Relaxed structures: TiSi

Biaxial strain was applied to TiSi in the (100) plane. Positive strain is tensile. The atoms and the rest of the lattice relaxed, so that the only stress is the imposed one.

TiSi (Cmmm), -2.4% biaxial strain in the (100) plane, relaxed in PBEsol (VASP):
{"group": "Cmmm", "cell": {"a": 3.73, "b": 4.027, "c": 3.694}, "sites": [["Si", "2d", 0, 0, 0.5], ["Ti", "2b", 0, 0.5, 0]]}

TiSi (Cmmm), -1.2% biaxial strain in the (100) plane, relaxed in PBEsol (VASP):
{"group": "Cmmm", "cell": {"a": 3.668, "b": 4.077, "c": 3.74}, "sites": [["Si", "2d", 0, 0, 0.5], ["Ti", "2b", 0, 0.5, 0]]}

TiSi (Cmmm), +1.2% biaxial strain in the (100) plane, relaxed in PBEsol (VASP):
{"group": "Cmmm", "cell": {"a": 3.569, "b": 4.176, "c": 3.831}, "sites": [["Si", "2d", 0, 0, 0.5], ["Ti", "2b", 0, 0.5, 0]]}

TiSi (Cmmm), +2.4% biaxial strain in the (100) plane, relaxed in PBEsol (VASP):
{"group": "Cmmm", "cell": {"a": 3.527, "b": 4.225, "c": 3.876}, "sites": [["Si", "2d", 0, 0, 0.5], ["Ti", "2b", 0, 0.5, 0]]}

TiSi (Cmmm), +2.4% biaxial strain in the (100) plane, other dimensions held, relaxed in PBEsol (VASP):
{"group": "Cmmm", "cell": {"a": 3.614, "b": 4.225, "c": 3.876}, "sites": [["Si", "2d", 0, 0, 0.5], ["Ti", "2b", 0, 0.5, 0]]}
